Relaxed structures: MgCd4ZnTe6

Biaxial strain was applied to MgCd4ZnTe6 in the (001) plane. Positive strain is tensile. Indices refer to the conventional cell of the ordered crystal (Cm). The atoms and the rest of the lattice relaxed, so that the only stress is the imposed one.

MgCd4ZnTe6 (Cm), relaxed in r2SCAN:
{"group": "Cm", "cell": {"a": 15.166, "b": 4.572, "c": 12.944, "beta": 115.26}, "sites": [["Cd", "2a", 0.165, 0.5, 0.8275], ["Cd", "2a", 0.3341, 0, 0.6602], ["Cd", "2a", 0.3351, 0, 0.1749], ["Cd", "2a", 0.4991, 0.5, 0.0016], ["Mg", "2a", 0.1658, 0.5, 0.3372], ["Te", "2a", 0.0033, 0.5, 0.3883], ["Te", "2a", 0.1615, 0, 0.6957], ["Te", "2a", 0.1647, 0, 0.2143], ["Te", "2a", 0.3305, 0.5, 0.0427], ["Te", "2a", 0.3411, 0.5, 0.5349], ["Te", "2a", 0.4986, 0, 0.8734], ["Zn", "2a", 0.0013, 0, 0.4994]]}

MgCd4ZnTe6 (Cm), -0.5% biaxial strain in the (001) plane, relaxed in r2SCAN:
{"group": "Cm", "cell": {"a": 15.084, "b": 4.553, "c": 13.009, "beta": 115.22}, "sites": [["Cd", "2a", 0.0006, 0, 0.9984], ["Cd", "2a", 0.1644, 0.5, 0.8249], ["Cd", "2a", 0.1657, 0.5, 0.3396], ["Cd", "2a", 0.3347, 0, 0.1724], ["Mg", "2a", 0.3341, 0, 0.6629], ["Te", "2a", 0.0017, 0.5, 0.1267], ["Te", "2a", 0.1592, 0, 0.4651], ["Te", "2a", 0.1698, 0, 0.9574], ["Te", "2a", 0.3356, 0.5, 0.786], ["Te", "2a", 0.3388, 0.5, 0.3044], ["Te", "2a", 0.4968, 0, 0.6116], ["Zn", "2a", 0.4986, 0.5, 0.5006]]}

MgCd4ZnTe6 (Cm), -0.5% biaxial strain in the (001) plane, relaxed in PBE:
{"group": "Cm", "cell": {"a": 15.227, "b": 4.594, "c": 13.118, "beta": 115.22}, "sites": [["Cd", "2a", 0.0005, 0, 0.9982], ["Cd", "2a", 0.1646, 0.5, 0.8252], ["Cd", "2a", 0.1658, 0.5, 0.3396], ["Cd", "2a", 0.3348, 0, 0.1722], ["Mg", "2a", 0.334, 0, 0.663], ["Te", "2a", 0.0017, 0.5, 0.1266], ["Te", "2a", 0.1595, 0, 0.4652], ["Te", "2a", 0.1696, 0, 0.9574], ["Te", "2a", 0.3354, 0.5, 0.7858], ["Te", "2a", 0.3387, 0.5, 0.3041], ["Te", "2a", 0.4968, 0, 0.6121], ["Zn", "2a", 0.4986, 0.5, 0.5006]]}

MgCd4ZnTe6 (Cm), +0.5% biaxial strain in the (001) plane, relaxed in r2SCAN:
{"group": "Cm", "cell": {"a": 15.236, "b": 4.599, "c": 12.87, "beta": 115.27}, "sites": [["Cd", "2a", 0.1648, 0.5, 0.8273], ["Cd", "2a", 0.3339, 0, 0.6599], ["Cd", "2a", 0.3347, 0, 0.1746], ["Cd", "2a", 0.4989, 0.5, 0.0014], ["Mg", "2a", 0.1656, 0.5, 0.3371], ["Te", "2a", 0.0033, 0.5, 0.3883], ["Te", "2a", 0.1618, 0, 0.6958], ["Te", "2a", 0.1649, 0, 0.2146], ["Te", "2a", 0.3307, 0.5, 0.0428], ["Te", "2a", 0.3414, 0.5, 0.535], ["Te", "2a", 0.4988, 0, 0.8737], ["Zn", "2a", 0.0012, 0, 0.4993]]}

MgCd4ZnTe6 (Cm), +0.5% biaxial strain in the (001) plane, relaxed in PBE:
{"group": "Cm", "cell": {"a": 15.381, "b": 4.64, "c": 12.985, "beta": 115.29}, "sites": [["Cd", "2a", 0.001, 0, 0.9983], ["Cd", "2a", 0.1654, 0.5, 0.8257], ["Cd", "2a", 0.1662, 0.5, 0.3401], ["Cd", "2a", 0.3353, 0, 0.1724], ["Mg", "2a", 0.3344, 0, 0.663], ["Te", "2a", 0.0012, 0.5, 0.1262], ["Te", "2a", 0.159, 0, 0.4651], ["Te", "2a", 0.1691, 0, 0.9572], ["Te", "2a", 0.3349, 0.5, 0.7853], ["Te", "2a", 0.3381, 0.5, 0.3038], ["Te", "2a", 0.4967, 0, 0.6122], ["Zn", "2a", 0.4988, 0.5, 0.5007]]}

MgCd4ZnTe6 (Cm), +1% biaxial strain in the (001) plane, relaxed in r2SCAN:
{"group": "Cm", "cell": {"a": 15.312, "b": 4.622, "c": 12.799, "beta": 115.29}, "sites": [["Cd", "2a", 0.0014, 0, 0.9986], ["Cd", "2a", 0.1657, 0.5, 0.8256], ["Cd", "2a", 0.1663, 0.5, 0.3403], ["Cd", "2a", 0.3355, 0, 0.1728], ["Mg", "2a", 0.3346, 0, 0.6629], ["Te", "2a", 0.0009, 0.5, 0.1261], ["Te", "2a", 0.1583, 0, 0.4649], ["Te", "2a", 0.1691, 0, 0.9571], ["Te", "2a", 0.3348, 0.5, 0.7852], ["Te", "2a", 0.338, 0.5, 0.304], ["Te", "2a", 0.4966, 0, 0.6117], ["Zn", "2a", 0.4989, 0.5, 0.5007]]}

MgCd4ZnTe6 (Cm), +1% biaxial strain in the (001) plane, relaxed in PBE:
{"group": "Cm", "cell": {"a": 15.457, "b": 4.663, "c": 12.918, "beta": 115.31}, "sites": [["Cd", "2a", 0.1644, 0.5, 0.8274], ["Cd", "2a", 0.3337, 0, 0.6597], ["Cd", "2a", 0.3342, 0, 0.1741], ["Cd", "2a", 0.4988, 0.5, 0.0016], ["Mg", "2a", 0.1654, 0.5, 0.3369], ["Te", "2a", 0.0034, 0.5, 0.3878], ["Te", "2a", 0.1621, 0, 0.6963], ["Te", "2a", 0.1654, 0, 0.215], ["Te", "2a", 0.3311, 0.5, 0.0429], ["Te", "2a", 0.3412, 0.5, 0.5349], ["Te", "2a", 0.4991, 0, 0.8739], ["Zn", "2a", 0.0011, 0, 0.4993]]}

MgCd4ZnTe6 (Cm), +1% biaxial strain in the (001) plane, other dimensions held, relaxed in r2SCAN:
{"group": "Cm", "cell": {"a": 15.312, "b": 4.622, "c": 12.963, "beta": 115.44}, "sites": [["Cd", "2a", 0.1646, 0.5, 0.8273], ["Cd", "2a", 0.3339, 0, 0.6599], ["Cd", "2a", 0.3346, 0, 0.1743], ["Cd", "2a", 0.4988, 0.5, 0.0013], ["Mg", "2a", 0.1655, 0.5, 0.3369], ["Te", "2a", 0.0032, 0.5, 0.3884], ["Te", "2a", 0.1619, 0, 0.6961], ["Te", "2a", 0.165, 0, 0.2144], ["Te", "2a", 0.3309, 0.5, 0.0428], ["Te", "2a", 0.3414, 0.5, 0.5353], ["Te", "2a", 0.499, 0, 0.8738], ["Zn", "2a", 0.0011, 0, 0.4995]]}

MgCd4ZnTe6 (Cm), +1% biaxial strain in the (001) plane, other dimensions held, relaxed in PBE:
{"group": "Cm", "cell": {"a": 15.457, "b": 4.663, "c": 13.076, "beta": 115.48}, "sites": [["Cd", "2a", 0.001, 0, 0.9985], ["Cd", "2a", 0.1655, 0.5, 0.826], ["Cd", "2a", 0.1661, 0.5, 0.3401], ["Cd", "2a", 0.3355, 0, 0.1725], ["Mg", "2a", 0.3345, 0, 0.6633], ["Te", "2a", 0.001, 0.5, 0.1261], ["Te", "2a", 0.159, 0, 0.4648], ["Te", "2a", 0.1689, 0, 0.9571], ["Te", "2a", 0.3347, 0.5, 0.7853], ["Te", "2a", 0.338, 0.5, 0.3036], ["Te", "2a", 0.4967, 0, 0.6121], ["Zn", "2a", 0.4989, 0.5, 0.5005]]}
